Orthorhombic InB3P2As2 from first principles

The starting structure is that of BP (F-43m), with 1/2 of the P replaced by As and 1/4 of the B replaced by In in one ordered arrangement.

The geometry is from PBEsol (our DFT code, 420 eV cutoff) under symmetry constraints. Values from the machine-learned potential MACE-MPA-0 and r2SCAN (our DFT code) follow a separate relaxation.

Computing times, on virtual CPUs of a shared AMD EPYC server
Method | k-points | One run
PBEsol (our DFT code) | 10×6×6 | 48 s on 1 CPU
r2SCAN (our DFT code) | 10×6×6 | 34 s on 1 CPU
TM (VASP) | 10×6×6 | not given
HSE06 (our DFT code) | 8×5×5 | 90 s on 2 CPUs
HSE12s (our DFT code) | 8×5×5 | 95 s on 2 CPUs
RPA@r2SCAN (VASP) | n/a | not given
MACE-MPA-0 | n/a | under 1 s on 1 CPU
One run is the wall time to compute the 8-atom cell from scratch, at fixed geometry with those k-points, plus any analysis of its bands, orbitals and charges, which differs between methods. The RPA's time for a cell covers about twenty starts of its program, on the primitive cell and several k-meshes, which count as one run.

The formation energy's elemental references include orthorhombic P. The hardness isn't simulated, but is estimated as 0.151 times the shear modulus, by Teter's empirical rule. In tests on known covalent crystals, that was typically within 20% of the measured hardness, and at times 50% off. It leaves out the hardening of real samples by alloying, dopants and other defects.

The crystal is orthorhombic (Amm2). Its primitive cell in JSON:
{"lattice_angstrom": [[3.4867, 0.0, 0.0], [0.0, 3.5662, 5.1121], [0.0, -3.5662, 5.1121]], "species": ["B", "B", "B", "P", "P", "As", "As", "In"], "fractional": [[0.0, 0.5124, 0.9942], [0.5, 0.4984, 0.4984], [0.0, 0.9942, 0.5124], [0.0, 0.8429, 0.8429], [0.0, 0.378, 0.378], [0.5, 0.8612, 0.414], [0.5, 0.414, 0.8612], [0.5, 0.9989, 0.9989]]}

Property | PBEsol | MACE-MPA-0 | r2SCAN
Formation energy (eV/atom) | 0.178 | 0.166 | 0.116
Volume per atom (Å³) | 15.89 | 15.99 | 16.19
Bulk modulus (GPa) | 106 | 110 | 106
Vickers hardness estimate (GPa) | 8.5 | 5.1 | 9.7

It has no band gap in PBEsol. The tight-binding model GFN1-xTB has no result, as it relaxes the crystal to another structure.

At 0 K, PBEsol finds no imaginary vibration at the zone centre. In PBEsol it is unstable against its elements. The RPA's numerical error is about 5 meV per atom in a crystal with a clear gap and 15 in one without, or at times three times that, so it doesn't resolve smaller differences. In RPA@r2SCAN (VASP), at the PBEsol geometry and so with some strain energy, this crystal's formation energy from the elements is 0.105 eV/atom.